Relaxed structures: SnHfO3

Biaxial strain was applied to SnHfO3 in the (0001) plane. Positive strain is tensile. Indices refer to the conventional cell of the ordered crystal (R3m). The atoms and the rest of the lattice relaxed, so that the only stress is the imposed one.

SnHfO3 (R3m), relaxed in mBEEF (VASP):
{"group": "R3m", "cell": {"a": 5.831, "c": 7.258}, "sites": [["Hf", "3a", 0, 0, 0.4665], ["O", "9b", 0.0223, 0.5112, 0.9205], ["Sn", "3a", 0, 0, 0.0387]]}

SnHfO3 (R3m), -1.5% biaxial strain in the (0001) plane, relaxed in r2SCAN (our DFT code):
{"group": "R3m", "cell": {"a": 5.78, "c": 7.341}, "sites": [["Hf", "3a", 0, 0, 0.4646], ["O", "9b", 0.0243, 0.5122, 0.9212], ["Sn", "3a", 0, 0, 0.0387]]}

SnHfO3 (R3m), -1.5% biaxial strain in the (0001) plane, relaxed in PBEsol (VASP):
{"group": "R3m", "cell": {"a": 5.736, "c": 7.298}, "sites": [["Hf", "3a", 0, 0, 0.4628], ["O", "9b", 0.0229, 0.5114, 0.9239], ["Sn", "3a", 0, 0, 0.0323]]}

SnHfO3 (R3m), -1.5% biaxial strain in the (0001) plane, relaxed in LAK (VASP):
{"group": "R3m", "cell": {"a": 5.799, "c": 7.391}, "sites": [["Hf", "3a", 0, 0, 0.4644], ["O", "9b", 0.0225, 0.5113, 0.9213], ["Sn", "3a", 0, 0, 0.0384]]}

SnHfO3 (R3m), -1.5% biaxial strain in the (0001) plane, relaxed in mBEEF (VASP):
{"group": "R3m", "cell": {"a": 5.743, "c": 7.371}, "sites": [["Hf", "3a", 0, 0, 0.4638], ["O", "9b", 0.0214, 0.5107, 0.9208], ["Sn", "3a", 0, 0, 0.0405]]}

SnHfO3 (R3m), -3% biaxial strain in the (0001) plane, relaxed in r2SCAN (our DFT code):
{"group": "R3m", "cell": {"a": 5.692, "c": 7.453}, "sites": [["Hf", "3a", 0, 0, 0.4621], ["O", "9b", 0.0232, 0.5116, 0.9217], ["Sn", "3a", 0, 0, 0.0396]]}

SnHfO3 (R3m), -3% biaxial strain in the (0001) plane, relaxed in PBEsol (VASP):
{"group": "R3m", "cell": {"a": 5.648, "c": 7.414}, "sites": [["Hf", "3a", 0, 0, 0.4603], ["O", "9b", 0.0217, 0.5108, 0.9245], ["Sn", "3a", 0, 0, 0.033]]}

SnHfO3 (R3m), -3% biaxial strain in the (0001) plane, relaxed in LAK (VASP):
{"group": "R3m", "cell": {"a": 5.711, "c": 7.495}, "sites": [["Hf", "3a", 0, 0, 0.4622], ["O", "9b", 0.0217, 0.5108, 0.9218], ["Sn", "3a", 0, 0, 0.0391]]}

SnHfO3 (R3m), -3% biaxial strain in the (0001) plane, relaxed in mBEEF (VASP):
{"group": "R3m", "cell": {"a": 5.655, "c": 7.475}, "sites": [["Hf", "3a", 0, 0, 0.4615], ["O", "9b", 0.0205, 0.5103, 0.9214], ["Sn", "3a", 0, 0, 0.0412]]}

SnHfO3 (R3m), -4.5% biaxial strain in the (0001) plane, relaxed in r2SCAN (our DFT code):
{"group": "R3m", "cell": {"a": 5.604, "c": 7.569}, "sites": [["Hf", "3a", 0, 0, 0.4596], ["O", "9b", 0.0219, 0.5109, 0.9222], ["Sn", "3a", 0, 0, 0.0405]]}

SnHfO3 (R3m), -4.5% biaxial strain in the (0001) plane, relaxed in PBEsol (VASP):
{"group": "R3m", "cell": {"a": 5.561, "c": 7.534}, "sites": [["Hf", "3a", 0, 0, 0.4579], ["O", "9b", 0.0204, 0.5102, 0.9251], ["Sn", "3a", 0, 0, 0.0337]]}

SnHfO3 (R3m), -4.5% biaxial strain in the (0001) plane, relaxed in LDA (our DFT code):
{"group": "R3m", "cell": {"a": 5.535, "c": 7.487}, "sites": [["Hf", "3a", 0, 0, 0.4595], ["O", "9b", 0.0221, 0.511, 0.924], ["Sn", "3a", 0, 0, 0.0352]]}

SnHfO3 (R3m), -4.5% biaxial strain in the (0001) plane, relaxed in LAK (VASP):
{"group": "R3m", "cell": {"a": 5.623, "c": 7.602}, "sites": [["Hf", "3a", 0, 0, 0.4599], ["O", "9b", 0.0207, 0.5104, 0.9223], ["Sn", "3a", 0, 0, 0.0398]]}

SnHfO3 (R3m), -4.5% biaxial strain in the (0001) plane, relaxed in mBEEF (VASP):
{"group": "R3m", "cell": {"a": 5.568, "c": 7.58}, "sites": [["Hf", "3a", 0, 0, 0.4592], ["O", "9b", 0.0196, 0.5098, 0.922], ["Sn", "3a", 0, 0, 0.0414]]}

SnHfO3 (R3m), -4.5% biaxial strain in the (0001) plane, other dimensions held, relaxed in r2SCAN (our DFT code):
{"group": "R3m", "cell": {"a": 5.604, "c": 7.231}, "sites": [["Hf", "3a", 0, 0, 0.4656], ["O", "9b", 0.0264, 0.5132, 0.9236], ["Sn", "3a", 0, 0, 0.0303]]}

SnHfO3 (R3m), -4.5% biaxial strain in the (0001) plane, other dimensions held, relaxed in PBEsol (VASP):
{"group": "R3m", "cell": {"a": 5.561, "c": 7.184}, "sites": [["Hf", "3a", 0, 0, 0.4647], ["O", "9b", 0.0253, 0.5126, 0.9264], ["Sn", "3a", 0, 0, 0.0229]]}

SnHfO3 (R3m), -4.5% biaxial strain in the (0001) plane, other dimensions held, relaxed in LAK (VASP):
{"group": "R3m", "cell": {"a": 5.623, "c": 7.292}, "sites": [["Hf", "3a", 0, 0, 0.4642], ["O", "9b", 0.0242, 0.5121, 0.924], ["Sn", "3a", 0, 0, 0.0307]]}

SnHfO3 (R3m), -4.5% biaxial strain in the (0001) plane, other dimensions held, relaxed in mBEEF (VASP):
{"group": "R3m", "cell": {"a": 5.568, "c": 7.263}, "sites": [["Hf", "3a", 0, 0, 0.4636], ["O", "9b", 0.0235, 0.5117, 0.9238], ["Sn", "3a", 0, 0, 0.0318]]}
